Relaxed structures: Zr6FeTe2

A uniaxial stress strained Zr6FeTe2 along [1-100]. Positive strain is tensile. Indices refer to the conventional cell of the ordered crystal (P-62m). The atoms and the rest of the lattice relaxed, so that the only stress is the imposed one.

Zr6FeTe2 (P-62m), -3% uniaxial strain along [1-100], relaxed in PBEsol (Quantum ESPRESSO) (doubtful):
{"group": "Amm2", "cell": {"a": 3.592, "b": 12.998, "c": 7.812}, "sites": [["Fe", "2a", 0, 0, 0.999], ["Te", "4e", 0.5, 0.1665, 0.4997], ["Zr", "2a", 0, 0, 0.4031], ["Zr", "2b", 0.5, 0, 0.7625], ["Zr", "4d", 0, 0.2018, 0.7967], ["Zr", "4e", 0.5, 0.1197, 0.1213]]}

Zr6FeTe2 (P-62m), -1.5% uniaxial strain along [1-100], relaxed in PBEsol (Quantum ESPRESSO) (doubtful):
{"group": "Amm2", "cell": {"a": 3.573, "b": 13.199, "c": 7.776}, "sites": [["Fe", "2a", 0, 0, 0.9993], ["Te", "4e", 0.5, 0.1666, 0.4999], ["Zr", "2a", 0, 0, 0.4031], ["Zr", "2b", 0.5, 0, 0.7616], ["Zr", "4d", 0, 0.2018, 0.7975], ["Zr", "4e", 0.5, 0.1197, 0.1205]]}

Zr6FeTe2 (P-62m), +1.5% uniaxial strain along [1-100], relaxed in PBEsol (Quantum ESPRESSO) (doubtful):
{"group": "Amm2", "cell": {"a": 3.546, "b": 13.601, "c": 7.696}, "sites": [["Fe", "2a", 0, 0, 0.9991], ["Te", "4e", 0.5, 0.1667, 0.5], ["Zr", "2a", 0, 0, 0.5967], ["Zr", "2b", 0.5, 0, 0.2399], ["Zr", "4d", 0, 0.2015, 0.2009], ["Zr", "4e", 0.5, 0.1195, 0.8812]]}

Zr6FeTe2 (P-62m), +3% uniaxial strain along [1-100], relaxed in PBEsol (Quantum ESPRESSO) (doubtful):
{"group": "Amm2", "cell": {"a": 3.532, "b": 13.802, "c": 7.66}, "sites": [["Fe", "2a", 0, 0, 0.9979], ["Te", "4e", 0.5, 0.1666, 0.5001], ["Zr", "2a", 0, 0, 0.597], ["Zr", "2b", 0.5, 0, 0.2405], ["Zr", "4d", 0, 0.2014, 0.2001], ["Zr", "4e", 0.5, 0.1195, 0.882]]}

Zr6FeTe2 (P-62m), +3% uniaxial strain along [1-100], other dimensions held, relaxed in PBEsol (Quantum ESPRESSO) (doubtful):
{"group": "Amm2", "cell": {"a": 3.559, "b": 13.802, "c": 7.737}, "sites": [["Fe", "2a", 0, 0, 0.9985], ["Te", "4e", 0.5, 0.1666, 0.5001], ["Zr", "2a", 0, 0, 0.597], ["Zr", "2b", 0.5, 0, 0.2395], ["Zr", "4d", 0, 0.2013, 0.2004], ["Zr", "4e", 0.5, 0.1191, 0.8819]]}
